Tetragonal CuHf2P3 from first principles

This crystal was modelled from CuHf2Sb3 (P-4m2) by replacing Sb by P.

We optimised the atoms and lattice with plane-wave r2SCAN in our DFT code, keeping the symmetry. For comparison we relaxed it with the hybrid HSE06 (our DFT code), PBEsol (our DFT code) and the machine-learned potential PET-OMat-S.

Computing times, on virtual CPUs of a shared AMD EPYC server
Method | k-points | One run
r2SCAN (our DFT code) | 11×11×5 | 51 s on 1 CPU
PBEsol (our DFT code) | 11×11×5 | 34 s on 1 CPU
r2SCAN (our DFT code, second run) | 11×11×5 | 36 s on 1 CPU
OFR2 (VASP) | 11×11×5 | not given
HSE06 (our DFT code) | 9×9×4 | 55 s on 4 CPUs
PET-OMat-S | n/a | under 1 s on 1 CPU
One run is the wall time to compute the 6-atom cell from scratch, at fixed geometry with those k-points, plus any analysis of its bands, orbitals and charges, which differs between methods.

The formation energy's elemental references include orthorhombic P. HSE06 tends to make a metal's bands too wide and its moments too large, so a GGA is often nearer to measurement. The density of states is a broadened average over interpolated bands, and can be 20% or more from the value at the Fermi level itself.

The crystal is tetragonal (P-4m2). Its primitive cell in extended XYZ format, in Å:
6
Lattice="3.5537 0 0 0 3.5537 0 0 0 7.795" pbc="T T T"
Cu 0 0 0
P 1.777 1.777 0
P 0 1.777 4.902
P 1.777 0 2.892
Hf 0 1.777 2.163
Hf 1.777 0 5.632

Property | Method and value
Formation energy (eV/atom) | r2SCAN gives −0.852, HSE06 gives −0.847, PBEsol gives −0.842, PET-OMat-S gives −0.760
Volume per atom (Å³) | r2SCAN gives 16.41, HSE06 gives 16.45, PBEsol gives 15.93, PET-OMat-S gives 16.63
Bulk modulus (GPa) | HSE06 gives 136, PBEsol gives 145, PET-OMat-S gives 122
Density of states at E_F (states/eV per atom) | r2SCAN gives 0.29, HSE06 gives 0.21, PBEsol gives 0.34
Shear modulus (GPa) | HSE06 gives 45, PBEsol gives 55, PET-OMat-S gives 30
Debye temperature from elasticity (K) | HSE06 gives 300, PBEsol gives 330, PET-OMat-S gives 248

It has no band gap in r2SCAN, and the states at the Fermi level are mainly Hf d and P p. It has none in HSE06 either.

At 0 K, r2SCAN finds no imaginary vibration at the zone centre, though PET-OMat-S finds it unstable, with imaginary vibration in a supercell of 24 atoms (down to 26i cm⁻¹).